Tetragonal Ba3In2O5Se from first principles

The starting structure is a calculated one, made by putting other elements into a structure from the Materials Project or the Crystallography Open Database and relaxing it with the learned potential PET-OMat.

The geometry is from PBEsol (VASP, 520 eV cutoff) under symmetry constraints. Single-point runs followed with the hybrid HSE06 (VASP). Values from the machine-learned potential SevenNet-0 follow a separate relaxation.

Computing times, on virtual CPUs of a shared Intel Xeon server
Method | k-points | One run
PBEsol (VASP) | 6×6×2 | 3.2 min on 1 CPU
r2SCAN (VASP) | 6×6×2 | 3.3 min on 2 CPUs
SCAN0 (VASP) | 4×4×1 | 4.2 min on 6 CPUs
HSE06 (VASP) | 4×4×1 | 4.2 min on 6 CPUs
SevenNet-0 | n/a | under 1 s on 1 CPU
One run is the wall time to compute the 11-atom cell from scratch, at fixed geometry with those k-points, plus any analysis of its bands, orbitals and charges, which differs between methods.

The crystal is tetragonal (P4/mmm). Its primitive cell in fractional coordinates:
a, b, c = 4.212, 4.212, 11.495 Å; α, β, γ = 90°, 90°, 90°
O 0.5 0.5 0
O 0 0.5 0.2031
O 0 0.5 0.7969
O 0.5 0 0.2031
O 0.5 0 0.7969
Se 0.5 0.5 0.5
In 0.5 0.5 0.1805
In 0.5 0.5 0.8195
Ba 0 0 0
Ba 0 0 0.3467
Ba 0 0 0.6533

Property | Method and value
Band gap (eV) | PBEsol gives 0.37, HSE06 gives 1.57
Formation energy (eV/atom) | PBEsol gives −2.156, SevenNet-0 gives −2.077
Volume per atom (Å³) | PBEsol gives 18.54, SevenNet-0 gives 19.85
Bulk modulus (GPa) | PBEsol gives 80, SevenNet-0 gives 66
Harmonic-mean electron mass (m_e) | PBEsol gives 0.165

In PBEsol the gap is direct; the valence edge is mainly Se p; the conduction edge is mainly In s and O s. SCAN0 typically makes a semiconductor's gap 0.7 eV too wide. The hybrid SCAN0 in the program VASP disagrees on the band gap, giving 2.52 eV.

At 0 K, PBEsol finds no imaginary vibration at the zone centre, though SevenNet-0 finds it unstable, with imaginary vibration in a supercell of 44 atoms (down to 32i cm⁻¹).